Relaxed structures: Cu2ZnSnS4

Biaxial strain was applied to Cu2ZnSnS4 in the (100) plane. Positive strain is tensile. Indices refer to the conventional cell of the ordered crystal (I-42m). On the tetragonal axes of the simpler crystal in which Zn and Sn aren't told apart, (100) is of the type {110}. The atoms and the rest of the lattice relaxed, so that the only stress is the imposed one.

Cu2ZnSnS4 (I-42m), relaxed in LDA+U (VASP):
{"group": "I-42m", "cell": {"a": 5.293, "c": 10.651}, "sites": [["Cu", "4d", 0, 0.5, 0.25], ["S", "8i", 0.2374, 0.2374, 0.8669], ["Sn", "2b", 0, 0, 0.5], ["Zn", "2a", 0, 0, 0]]}

Cu2ZnSnS4 (I-42m), relaxed in RPBE (SIESTA):
{"group": "I-42m", "cell": {"a": 5.564, "c": 11.225}, "sites": [["Cu", "4d", 0, 0.5, 0.25], ["S", "8i", 0.2436, 0.2436, 0.8672], ["Sn", "2b", 0, 0, 0.5], ["Zn", "2a", 0, 0, 0]]}

Cu2ZnSnS4 (I-42m), +0.8% biaxial strain in the (100) plane, relaxed in PBE (Quantum ESPRESSO) (doubtful):
{"group": "I222", "cell": {"a": 5.405, "b": 5.508, "c": 11.047}, "sites": [["Cu", "4j", 0, 0.5, 0.2503], ["S", "8k", 0.2417, 0.2424, 0.8665], ["Sn", "2c", 0, 0, 0.5], ["Zn", "2a", 0, 0, 0]]}

Cu2ZnSnS4 (I-42m), +1.6% biaxial strain in the (100) plane, relaxed in PBE (Quantum ESPRESSO) (doubtful):
{"group": "I222", "cell": {"a": 5.358, "b": 5.552, "c": 11.134}, "sites": [["Cu", "4j", 0, 0.5, 0.2506], ["S", "8k", 0.2415, 0.2427, 0.8667], ["Sn", "2c", 0, 0, 0.5], ["Zn", "2a", 0, 0, 0]]}

Cu2ZnSnS4 (I-42m), +1.6% biaxial strain in the (100) plane, relaxed in RPBE (SIESTA):
{"group": "I222", "cell": {"a": 5.458, "b": 5.653, "c": 11.406}, "sites": [["Cu", "4j", 0, 0.5, 0.2512], ["S", "8k", 0.2428, 0.2445, 0.8677], ["Sn", "2c", 0, 0, 0.5], ["Zn", "2a", 0, 0, 0]]}

Cu2ZnSnS4 (I-42m), +2.4% biaxial strain in the (100) plane, relaxed in PBE (Quantum ESPRESSO) (doubtful):
{"group": "I222", "cell": {"a": 5.303, "b": 5.596, "c": 11.222}, "sites": [["Cu", "4j", 0, 0.5, 0.2508], ["S", "8k", 0.2413, 0.2431, 0.8669], ["Sn", "2c", 0, 0, 0.5], ["Zn", "2a", 0, 0, 0]]}

Cu2ZnSnS4 (I-42m), +2.4% biaxial strain in the (100) plane, relaxed in LDA+U (VASP):
{"group": "I222", "cell": {"a": 5.124, "b": 5.42, "c": 10.909}, "sites": [["Cu", "4j", 0, 0.5, 0.2508], ["S", "8k", 0.2363, 0.2387, 0.8676], ["Sn", "2c", 0, 0, 0.5], ["Zn", "2a", 0, 0, 0]]}

Cu2ZnSnS4 (I-42m), +2.4% biaxial strain in the (100) plane, relaxed in r2SCAN (VASP):
{"group": "I222", "cell": {"a": 5.237, "b": 5.533, "c": 11.112}, "sites": [["Cu", "4j", 0, 0.5, 0.2512], ["S", "8k", 0.2417, 0.2438, 0.8679], ["Sn", "2c", 0, 0, 0.5], ["Zn", "2a", 0, 0, 0]]}

Cu2ZnSnS4 (I-42m), +2.4% biaxial strain in the (100) plane, relaxed in RPBE (SIESTA):
{"group": "I222", "cell": {"a": 5.405, "b": 5.697, "c": 11.496}, "sites": [["Cu", "4j", 0, 0.5, 0.2513], ["S", "8k", 0.2425, 0.2448, 0.868], ["Sn", "2c", 0, 0, 0.5], ["Zn", "2a", 0, 0, 0]]}

Cu2ZnSnS4 (I-42m), +2.4% biaxial strain in the (100) plane, other dimensions held, relaxed in PBE (Quantum ESPRESSO) (doubtful):
{"group": "I222", "cell": {"a": 5.465, "b": 5.596, "c": 11.222}, "sites": [["Cu", "4j", 0, 0.5, 0.2504], ["S", "8k", 0.2426, 0.2433, 0.867], ["Sn", "2c", 0, 0, 0.5], ["Zn", "2a", 0, 0, 0]]}

Cu2ZnSnS4 (I-42m), +2.4% biaxial strain in the (100) plane, other dimensions held, relaxed in RPBE (SIESTA):
{"group": "I222", "cell": {"a": 5.564, "b": 5.697, "c": 11.496}, "sites": [["Cu", "4j", 0, 0.5, 0.2505], ["S", "8k", 0.2439, 0.2449, 0.8682], ["Sn", "2c", 0, 0, 0.5], ["Zn", "2a", 0, 0, 0]]}
